Relaxed structures: TaMoS2Se2

In TaMoS2Se2, one Ta atom in 4 was replaced by Nb, Re or Bi. All runs used one cell of 24 atoms, in which the atoms and the lattice relaxed.

Nb substituting for Ta in TaMoS2Se2 (P-6m2), 1 in 4, relaxed in PBE+D3(BJ) (VASP):
{"group": "P-6m2", "cell": {"a": 6.581, "c": 12.278}, "sites": [["Mo", "1d", "1/3", "2/3", 0.5], ["Mo", "3k", 0.3335, 0.1667, 0.5], ["Nb", "1a", 0, 0, 0], ["S", "2h", "1/3", "2/3", 0.1257], ["S", "6n", 0.3327, 0.1663, 0.1285], ["Se", "2g", 0, 0, 0.3643], ["Se", "6n", 0.0001, 0.5001, 0.3641], ["Ta", "3j", 0.5032, 0.0064, 0]]}

Re substituting for Ta in TaMoS2Se2 (P-6m2), 1 in 4, relaxed in PBE+D3(BJ) (VASP):
{"group": "P-6m2", "cell": {"a": 6.525, "c": 12.321}, "sites": [["Mo", "1d", "1/3", "2/3", 0.5], ["Mo", "3k", 0.3332, 0.1666, 0.5], ["Re", "1a", 0, 0, 0], ["S", "2h", "1/3", "2/3", 0.1308], ["S", "6n", 0.3291, 0.1646, 0.1249], ["Se", "2g", 0, 0, 0.3636], ["Se", "6n", 0.5, 0.0001, 0.3637], ["Ta", "3j", 0.0084, 0.5042, 0]]}

Bi substituting for Ta in TaMoS2Se2 (P-6m2), 1 in 4, relaxed in PBE+D3(BJ) (VASP):
{"group": "P-6m2", "cell": {"a": 6.736, "c": 12.262}, "sites": [["Bi", "1a", 0, 0, 0], ["Mo", "1d", "1/3", "2/3", 0.5], ["Mo", "3k", 0.3333, 0.1667, 0.5], ["S", "2h", "1/3", "2/3", 0.1228], ["S", "6n", 0.3642, 0.1821, 0.134], ["Se", "2g", 0, 0, 0.3658], ["Se", "6n", 0.0006, 0.5003, 0.3663], ["Ta", "3j", 0.5069, 0.0138, 0]]}
